Relaxed structures: HfNiAs

In HfNiAs, every Hf atom was replaced by Ti, Zr or Ta. Each began in the structure of HfNiAs, and the atoms and the lattice relaxed within its symmetry.

HfNiAs (P63/mmc), relaxed in AM05 (VASP):
{"group": "P6_3/mmc", "cell": {"a": 3.853, "c": 7.097}, "sites": [["As", "2d", "1/3", "2/3", 0.75], ["Hf", "2a", 0, 0, 0], ["Ni", "2c", "1/3", "2/3", 0.25]]}

HfNiAs (P63/mmc), relaxed in r2SCAN (our DFT code):
{"group": "P6_3/mmc", "cell": {"a": 3.853, "c": 7.279}, "sites": [["As", "2d", "1/3", "2/3", 0.75], ["Hf", "2a", 0, 0, 0], ["Ni", "2c", "1/3", "2/3", 0.25]]}

HfNiAs (P63/mmc), relaxed in MS-PBEl (VASP):
{"group": "P6_3/mmc", "cell": {"a": 3.856, "c": 7.2}, "sites": [["As", "2d", "1/3", "2/3", 0.75], ["Hf", "2a", 0, 0, 0], ["Ni", "2c", "1/3", "2/3", 0.25]]}

HfNiAs (P63/mmc), relaxed in HSE06 (our DFT code):
{"group": "P6_3/mmc", "cell": {"a": 3.859, "c": 7.233}, "sites": [["As", "2d", "1/3", "2/3", 0.75], ["Hf", "2a", 0, 0, 0], ["Ni", "2c", "1/3", "2/3", 0.25]]}

HfNiAs (P63/mmc), relaxed in HSE12s (our DFT code):
{"group": "P6_3/mmc", "cell": {"a": 3.853, "c": 7.211}, "sites": [["As", "2d", "1/3", "2/3", 0.75], ["Hf", "2a", 0, 0, 0], ["Ni", "2c", "1/3", "2/3", 0.25]]}

TiNiAs (P63/mmc), unstable to distortion according to a learned potential, relaxed in AM05 (VASP):
{"group": "P6_3/mmc", "cell": {"a": 3.954, "c": 5.983}, "sites": [["As", "2d", "1/3", "2/3", 0.75], ["Ni", "2c", "1/3", "2/3", 0.25], ["Ti", "2a", 0, 0, 0]]}

TiNiAs (P63/mmc), unstable to distortion according to a learned potential, relaxed in r2SCAN (our DFT code) (doubtful: it relaxed to a cell whose proportions differ from the given one's by over 8%):
{"group": "P6_3/mmc", "cell": {"a": 3.835, "c": 6.744}, "sites": [["As", "2d", "1/3", "2/3", 0.75], ["Ni", "2c", "1/3", "2/3", 0.25], ["Ti", "2a", 0, 0, 0]]}

TiNiAs (P63/mmc), unstable to distortion according to a learned potential, relaxed in MS-PBEl (VASP) (doubtful: it relaxed to a cell whose proportions differ from the given one's by over 8%):
{"group": "P6_3/mmc", "cell": {"a": 3.845, "c": 6.683}, "sites": [["As", "2d", "1/3", "2/3", 0.75], ["Ni", "2c", "1/3", "2/3", 0.25], ["Ti", "2a", 0, 0, 0]]}

TiNiAs (P63/mmc), unstable to distortion according to a learned potential, relaxed in HSE06 (our DFT code):
{"group": "P6_3/mmc", "cell": {"a": 3.988, "c": 5.892}, "sites": [["As", "2d", "1/3", "2/3", 0.75], ["Ni", "2c", "1/3", "2/3", 0.25], ["Ti", "2a", 0, 0, 0]]}

TiNiAs (P63/mmc), unstable to distortion according to a learned potential, relaxed in HSE12s (our DFT code):
{"group": "P6_3/mmc", "cell": {"a": 3.985, "c": 5.855}, "sites": [["As", "2d", "1/3", "2/3", 0.75], ["Ni", "2c", "1/3", "2/3", 0.25], ["Ti", "2a", 0, 0, 0]]}

ZrNiAs (P63/mmc), relaxed in AM05 (VASP):
{"group": "P6_3/mmc", "cell": {"a": 3.87, "c": 7.205}, "sites": [["As", "2d", "1/3", "2/3", 0.75], ["Ni", "2c", "1/3", "2/3", 0.25], ["Zr", "2a", 0, 0, 0]]}

ZrNiAs (P63/mmc), relaxed in r2SCAN (our DFT code):
{"group": "P6_3/mmc", "cell": {"a": 3.875, "c": 7.374}, "sites": [["As", "2d", "1/3", "2/3", 0.75], ["Ni", "2c", "1/3", "2/3", 0.25], ["Zr", "2a", 0, 0, 0]]}

ZrNiAs (P63/mmc), relaxed in MS-PBEl (VASP):
{"group": "P6_3/mmc", "cell": {"a": 3.877, "c": 7.331}, "sites": [["As", "2d", "1/3", "2/3", 0.75], ["Ni", "2c", "1/3", "2/3", 0.25], ["Zr", "2a", 0, 0, 0]]}

ZrNiAs (P63/mmc), relaxed in HSE06 (our DFT code):
{"group": "P6_3/mmc", "cell": {"a": 3.875, "c": 7.284}, "sites": [["As", "2d", "1/3", "2/3", 0.75], ["Ni", "2c", "1/3", "2/3", 0.25], ["Zr", "2a", 0, 0, 0]]}

ZrNiAs (P63/mmc), relaxed in HSE12s (our DFT code):
{"group": "P6_3/mmc", "cell": {"a": 3.869, "c": 7.258}, "sites": [["As", "2d", "1/3", "2/3", 0.75], ["Ni", "2c", "1/3", "2/3", 0.25], ["Zr", "2a", 0, 0, 0]]}

TaNiAs (P63/mmc), unstable to distortion according to a learned potential, relaxed in AM05 (VASP):
{"group": "P6_3/mmc", "cell": {"a": 3.818, "c": 6.744}, "sites": [["As", "2d", "1/3", "2/3", 0.75], ["Ni", "2c", "1/3", "2/3", 0.25], ["Ta", "2a", 0, 0, 0]]}

TaNiAs (P63/mmc), unstable to distortion according to a learned potential, relaxed in r2SCAN (our DFT code):
{"group": "P6_3/mmc", "cell": {"a": 3.819, "c": 6.857}, "sites": [["As", "2d", "1/3", "2/3", 0.75], ["Ni", "2c", "1/3", "2/3", 0.25], ["Ta", "2a", 0, 0, 0]]}

TaNiAs (P63/mmc), unstable to distortion according to a learned potential, relaxed in MS-PBEl (VASP):
{"group": "P6_3/mmc", "cell": {"a": 3.824, "c": 6.787}, "sites": [["As", "2d", "1/3", "2/3", 0.75], ["Ni", "2c", "1/3", "2/3", 0.25], ["Ta", "2a", 0, 0, 0]]}

TaNiAs (P63/mmc), unstable to distortion according to a learned potential, relaxed in HSE06 (our DFT code):
{"group": "P6_3/mmc", "cell": {"a": 3.808, "c": 6.829}, "sites": [["As", "2d", "1/3", "2/3", 0.75], ["Ni", "2c", "1/3", "2/3", 0.25], ["Ta", "2a", 0, 0, 0]]}

TaNiAs (P63/mmc), unstable to distortion according to a learned potential, relaxed in HSE12s (our DFT code):
{"group": "P6_3/mmc", "cell": {"a": 3.797, "c": 6.81}, "sites": [["As", "2d", "1/3", "2/3", 0.75], ["Ni", "2c", "1/3", "2/3", 0.25], ["Ta", "2a", 0, 0, 0]]}

TiNiAs (P63/mmc), held on the lattice of HfNiAs, spin-polarized, relaxed in PBEsol (our DFT code):
{"group": "P6_3/mmc", "cell": {"a": 3.854, "c": 7.146}, "sites": [["As", "2d", "1/3", "2/3", 0.75], ["Ni", "2c", "1/3", "2/3", 0.25], ["Ti", "2a", 0, 0, 0]]}

TiNiAs (P63/mmc), held on the lattice of HfNiAs, spin-polarized, relaxed in AM05 (VASP):
{"group": "P6_3/mmc", "cell": {"a": 3.853, "c": 7.097}, "sites": [["As", "2d", "1/3", "2/3", 0.75], ["Ni", "2c", "1/3", "2/3", 0.25], ["Ti", "2a", 0, 0, 0]]}

TiNiAs (P63/mmc), held on the lattice of HfNiAs, spin-polarized, relaxed in r2SCAN (our DFT code):
{"group": "P6_3/mmc", "cell": {"a": 3.853, "c": 7.279}, "sites": [["As", "2d", "1/3", "2/3", 0.75], ["Ni", "2c", "1/3", "2/3", 0.25], ["Ti", "2a", 0, 0, 0]]}

TiNiAs (P63/mmc), held on the lattice of HfNiAs, spin-polarized, relaxed in MS-PBEl (VASP):
{"group": "P6_3/mmc", "cell": {"a": 3.856, "c": 7.2}, "sites": [["As", "2d", "1/3", "2/3", 0.75], ["Ni", "2c", "1/3", "2/3", 0.25], ["Ti", "2a", 0, 0, 0]]}

TiNiAs (P63/mmc), held on the lattice of HfNiAs, spin-polarized, relaxed in HSE06 (our DFT code):
{"group": "P6_3/mmc", "cell": {"a": 3.859, "c": 7.234}, "sites": [["As", "2d", "1/3", "2/3", 0.75], ["Ni", "2c", "1/3", "2/3", 0.25], ["Ti", "2a", 0, 0, 0]]}

TiNiAs (P63/mmc), held on the lattice of HfNiAs, spin-polarized, relaxed in HSE12s (our DFT code):
{"group": "P6_3/mmc", "cell": {"a": 3.853, "c": 7.211}, "sites": [["As", "2d", "1/3", "2/3", 0.75], ["Ni", "2c", "1/3", "2/3", 0.25], ["Ti", "2a", 0, 0, 0]]}
